Relaxed structures: SrHOBr

In SrHOBr, every Br atom was replaced by Cl or I. Each began in the structure of SrHOBr, and the atoms and the lattice relaxed within its symmetry.

SrHOBr (C2/m), relaxed in r2SCAN (VASP):
{"group": "C2/m", "cell": {"a": 11.067, "b": 4.303, "c": 7.292, "beta": 106.85}, "sites": [["Br", "4i", 0.1073, 0, 0.8191], ["H", "4i", 0.0587, 0.5, 0.3819], ["O", "4i", 0.1489, 0.5, 0.4014], ["Sr", "4i", 0.1998, 0, 0.273]]}

SrHOBr (C2/m), relaxed in PBEsol (VASP):
{"group": "C2/m", "cell": {"a": 10.965, "b": 4.251, "c": 7.259, "beta": 107.41}, "sites": [["Br", "4i", 0.1063, 0, 0.8199], ["H", "4i", 0.0557, 0.5, 0.374], ["O", "4i", 0.1486, 0.5, 0.3995], ["Sr", "4i", 0.2015, 0, 0.2728]]}

SrHOCl (C2/m), relaxed in r2SCAN (VASP):
{"group": "C2/m", "cell": {"a": 10.254, "b": 4.22, "c": 7.154, "beta": 104.81}, "sites": [["Cl", "4i", 0.1144, 0, 0.8335], ["H", "4i", 0.0418, 0.5, 0.386], ["O", "4i", 0.1389, 0.5, 0.4103], ["Sr", "4i", 0.1966, 0, 0.2683]]}

SrHOCl (C2/m), relaxed in PBEsol (VASP):
{"group": "C2/m", "cell": {"a": 10.142, "b": 4.177, "c": 7.097, "beta": 104.84}, "sites": [["Cl", "4i", 0.1145, 0, 0.8342], ["H", "4i", 0.0385, 0.5, 0.3841], ["O", "4i", 0.138, 0.5, 0.411], ["Sr", "4i", 0.1965, 0, 0.2682]]}

SrHOI (C2/m), held on the lattice of SrHOBr, relaxed in r2SCAN (VASP):
{"group": "C2/m", "cell": {"a": 11.066, "b": 4.302, "c": 7.292, "beta": 106.84}, "sites": [["H", "4i", 0.0575, 0.5, 0.3908], ["I", "4i", 0.107, 0, 0.8112], ["O", "4i", 0.1472, 0.5, 0.4056], ["Sr", "4i", 0.1954, 0, 0.2827]]}

SrHOI (C2/m), held on the lattice of SrHOBr, relaxed in PBEsol (VASP):
{"group": "C2/m", "cell": {"a": 10.966, "b": 4.251, "c": 7.258, "beta": 107.42}, "sites": [["H", "4i", 0.0539, 0.5, 0.3831], ["I", "4i", 0.1067, 0, 0.8123], ["O", "4i", 0.1464, 0.5, 0.4044], ["Sr", "4i", 0.1965, 0, 0.2822]]}
